Computed properties of GaAl3Sb2As2 (P-4m2)

GaAl3Sb2As2 was derived from GaAl3P2As2 (P-4m2; itself made from AlP by substitution) by replacing P by Sb.

Method
Structure relaxed by PBEsol in the program VASP. Also run on that structure: G0W0@PBE (VASP). Relaxed separately: the machine-learned potential PET-OMat-S.

Computing times, on virtual CPUs of a shared Intel Xeon server
Method | k-points | One run
PBEsol (VASP) | 6×6×2 | not given
r2SCAN+D3(BJ) (GPAW) | 6×6×2 | 4.2 min on 4 CPUs
PBE0@PBE (GPAW) | 4×4×1 | 68 s on 2 CPUs
G0W0@PBE (VASP) | 3×3×1 | not given
PET-OMat-S | n/a | under 1 s on 1 CPU
One run is the wall time to compute the 8-atom cell from scratch, at fixed geometry with those k-points, plus any analysis of its bands, orbitals and charges, which differs between methods.

The G0W0@PBE gap is rough, as its k-mesh is coarse. The hardness isn't simulated, but is estimated as 0.151 times the shear modulus, by Teter's empirical rule. In tests on known covalent crystals, that was typically within 20% of the measured hardness, and at times 50% off. It leaves out the hardening of real samples by alloying, dopants and other defects.

Structure
The crystal is tetragonal (P-4m2). Its primitive cell in fractional coordinates:
a, b, c = 4.192, 4.192, 11.753 Å; α, β, γ = 90°, 90°, 90°
Al 0 0 0
Al 0.5 0.5 0.2312
Al 0.5 0.5 0.7688
Sb 0.5 0 0.367
Sb 0 0.5 0.633
Ga 0 0 0.5
As 0 0.5 0.1152
As 0.5 0 0.8848

Ga has 4 Sb at 2.61 Å.

Properties
Property | PBEsol | G0W0@PBE | PET-OMat-S
Band gap (eV) | 0.74 | 1.46 | n/a
Formation energy (eV/atom) | −0.244 | n/a | −0.283
Volume per atom (Å³) | 25.82 | n/a | 26.69
Bulk modulus (GPa) | 62 | n/a | 56
Vickers hardness estimate (GPa) | 5.1 | n/a | 4.9
Harmonic-mean electron mass (m_e) | 0.075 | n/a | n/a

In PBEsol the gap is direct; the valence edge is mainly Sb p and As p. The hybrid PBE0@PBE in the program GPAW disagrees on the band gap, giving 2.15 eV.

Stability
At 0 K, PBEsol finds no imaginary vibration at the zone centre.